Relaxed structures: HfSn3S8

In HfSn3S8 at 1.5 GPa, every Hf atom was replaced by Ti or Nb. Each began in the structure of HfSn3S8, and the atoms and the lattice relaxed at 1.5 GPa within its symmetry.

HfSn3S8 (Cmmm), at 1.5 GPa, relaxed in optB88-vdW (CP2K):
{"group": "Cmmm", "cell": {"a": 9.481, "b": 12.861, "c": 4.61}, "sites": [["Hf", "2b", 0, 0.5, 0], ["S", "4j", 0, 0.16, 0.5], ["S", "4j", 0, 0.4173, 0.5], ["S", "8p", 0.2114, 0.3711, 0], ["Sn", "2a", 0, 0, 0], ["Sn", "4f", 0.25, 0.25, 0.5]]}

TiSn3S8 (Cmmm), at 1.5 GPa, relaxed in r2SCAN (VASP):
{"group": "Cmmm", "cell": {"a": 9.249, "b": 12.784, "c": 4.367}, "sites": [["S", "4j", 0, 0.1614, 0.5], ["S", "4j", 0, 0.4197, 0.5], ["S", "8p", 0.2051, 0.3706, 0], ["Sn", "2a", 0, 0, 0], ["Sn", "4f", 0.25, 0.25, 0.5], ["Ti", "2b", 0, 0.5, 0]]}

TiSn3S8 (Cmmm), at 1.5 GPa, relaxed in PBEsol (GPAW):
{"group": "Cmmm", "cell": {"a": 9.119, "b": 12.638, "c": 4.333}, "sites": [["S", "4j", 0, 0.1582, 0.5], ["S", "4j", 0, 0.4171, 0.5], ["S", "8p", 0.205, 0.3712, 0], ["Sn", "2a", 0, 0, 0], ["Sn", "4f", 0.25, 0.25, 0.5], ["Ti", "2b", 0, 0.5, 0]]}

TiSn3S8 (Cmmm), at 1.5 GPa, relaxed in optB88-vdW (CP2K):
{"group": "Cmmm", "cell": {"a": 9.387, "b": 12.957, "c": 4.441}, "sites": [["S", "4j", 0, 0.1584, 0.5], ["S", "4j", 0, 0.4194, 0.5], ["S", "8p", 0.2035, 0.373, 0], ["Sn", "2a", 0, 0, 0], ["Sn", "4f", 0.25, 0.25, 0.5], ["Ti", "2b", 0, 0.5, 0]]}

NbSn3S8 (Cmmm), at 1.5 GPa, relaxed in r2SCAN (VASP):
{"group": "Cmmm", "cell": {"a": 9.223, "b": 12.705, "c": 4.479}, "sites": [["Nb", "2b", 0, 0.5, 0], ["S", "4j", 0, 0.1588, 0.5], ["S", "4j", 0, 0.4174, 0.5], ["S", "8p", 0.2067, 0.3692, 0], ["Sn", "2a", 0, 0, 0], ["Sn", "4f", 0.25, 0.25, 0.5]]}

NbSn3S8 (Cmmm), at 1.5 GPa, relaxed in PBEsol (GPAW):
{"group": "Cmmm", "cell": {"a": 9.068, "b": 12.544, "c": 4.455}, "sites": [["Nb", "2b", 0, 0.5, 0], ["S", "4j", 0, 0.1546, 0.5], ["S", "4j", 0, 0.4146, 0.5], ["S", "8p", 0.2077, 0.37, 0], ["Sn", "2a", 0, 0, 0], ["Sn", "4f", 0.25, 0.25, 0.5]]}

NbSn3S8 (Cmmm), at 1.5 GPa, relaxed in optB88-vdW (CP2K):
{"group": "Cmmm", "cell": {"a": 9.313, "b": 12.903, "c": 4.581}, "sites": [["Nb", "2b", 0, 0.5, 0], ["S", "4j", 0, 0.1539, 0.5], ["S", "4j", 0, 0.417, 0.5], ["S", "8p", 0.205, 0.3712, 0], ["Sn", "2a", 0, 0, 0], ["Sn", "4f", 0.25, 0.25, 0.5]]}
